Relaxed structures: MoCo3Al2

In MoCo3Al2, a fraction x of the Mo atoms was replaced by Ti. Every composition used one cell of 12 atoms with 2 of these sites, and the atoms and the lattice relaxed.

TiMoCo6Al4 (I4/mmm), relaxed in PBEsol (VASP):
{"group": "I4/mmm", "cell": {"a": 3.884, "c": 18.581}, "sites": [["Al", "4e", 0, 0, 0.1707], ["Al", "4e", 0, 0, 0.329], ["Co", "4d", 0, 0.5, 0.25], ["Co", "8g", 0, 0.5, 0.0915], ["Mo", "2b", 0, 0, 0.5], ["Ti", "2a", 0, 0, 0]]}

TiCo3Al2 (P4/mmm), spin-polarized, relaxed in r2SCAN (VASP):
{"group": "P4/mmm", "cell": {"a": 2.892, "c": 8.59}, "sites": [["Al", "2g", 0, 0, 0.3387], ["Co", "1d", 0.5, 0.5, 0.5], ["Co", "2h", 0.5, 0.5, 0.1682], ["Ti", "1a", 0, 0, 0]]}

TiCo3Al2 (P4/mmm), spin-polarized, relaxed in PBEsol (VASP):
{"group": "P4/mmm", "cell": {"a": 2.897, "c": 8.399}, "sites": [["Al", "2g", 0, 0, 0.3373], ["Co", "1d", 0.5, 0.5, 0.5], ["Co", "2h", 0.5, 0.5, 0.1659], ["Ti", "1a", 0, 0, 0]]}
